Trigonal SrRuHgH6 from first principles

This crystal was built from BaRuCdH6 (Cm) by replacing Ba by Sr, then replacing Cd by Hg.

Structure relaxed by HSE06 in our DFT code. Also run on that structure: RPA@r2SCAN (VASP). Relaxed separately: r2SCAN (our DFT code) and r2SCAN+D3(BJ)+SOC (our DFT code).

Computing times, on virtual CPUs of a shared AMD EPYC server
Method | k-points | One run
HSE06 (our DFT code) | 6×6×6 | 65 s on 2 CPUs
HSE06 (VASP) | 3×3×3 | not given
r2SCAN (our DFT code) | 6×6×6 | 23 s on 1 CPU
r2SCAN+D3(BJ)+SOC (our DFT code) | 6×6×6 | 58 s on 1 CPU
OFR2 (VASP) | 6×6×6 | not given
PBE0 (our DFT code) | 3×3×3 | 28 s on 1 CPU
RPA@r2SCAN (VASP) | n/a | not given
PBEsol+DMFT (w2dynamics) | 10×10×10 | not given
One run is the wall time to compute the 9-atom cell from scratch, at fixed geometry with those k-points, plus any analysis of its bands, orbitals and charges, which differs between methods. Semilocal runs correct the energies, forces and stresses of HSE06 (VASP) and PBE0 (our DFT code) for a coarse k-mesh, and a single run's time leaves them out. The RPA's time for a cell covers about twenty starts of its program, on the primitive cell and several k-meshes, which count as one run. DMFT's k-points and times are for primitive cells, which can have fewer atoms, and one run covers its bands and all the iterations of its loop.

The RPA's numerical error is about 5 meV per atom in a crystal with a clear gap and 15 in one without, or at times three times that, so it doesn't resolve smaller differences.

The crystal is trigonal (R3m). Its primitive cell in POSCAR format:
SrRuHgH6
1.0
4.2037 -2.5016 -1.0505
4.2037 2.5016 -1.0505
-1.6544 0 5.2947
H Ru Hg Sr
6 1 1 1
Direct
0.0508 0.0508 0.3671
0.5017 0.5017 0.8161
0.0725 0.5017 0.8161
0.5017 0.0725 0.8161
0.0508 0.5252 0.3671
0.5252 0.0508 0.3671
0.2772 0.2772 0.5718
0.5875 0.5875 0.5027
0.051 0.051 0.8933

At 0 K, HSE06 finds no imaginary vibration at the zone centre.

Property | HSE06 | r2SCAN | r2SCAN+D3(BJ)+SOC | RPA@r2SCAN
Band gap (eV) | 3.25 | 2.39 | 2.38 | n/a
Formation energy (eV/atom) | −0.274 | −0.239 | −0.259 | −0.139
Volume per atom (Å³) | 11.41 | 11.42 | 11.08 | n/a
Harmonic-mean hole mass (m_e) | n/a | 3.69 | 3.30 | n/a
Highest TO phonon at Γ (cm⁻¹) | 1891 | 1878 | n/a | n/a

In HSE06 the gap is nearly direct; the valence edge is mainly Ru d. Dynamical mean-field theory (PBEsol+DMFT in w2dynamics; U = 4.7 eV and J = 0.62 eV on Ru d) describes the paramagnet at 600 K. Such results depend on U and J, and a gap is typically 0.6 eV off. The paramagnet is an insulator, whose states are 76% Ru d just below the gap and 20% just above. It has a gap of about 2.3 eV and no large unscreened d moment.